Relaxed structures: YScAl2O6

In YScAl2O6, every Al atom was replaced by Ga, In or Bi. Each began in the structure of YScAl2O6, and the atoms and the lattice relaxed within its symmetry.

YScGa2O6 (R3), held on the lattice of YScAl2O6, relaxed in PBEsol (VASP):
{"group": "R3", "cell": {"a": 5.191, "c": 13.57}, "sites": [["Ga", "3a", 0, 0, 0.3949], ["Ga", "3a", 0, 0, 0.6063], ["O", "9b", 0.015, 0.6745, 0.6703], ["O", "9b", 0.0769, 0.3689, 0.1692], ["Sc", "3a", 0, 0, 0.1015], ["Y", "3a", 0, 0, 0.8787]]}
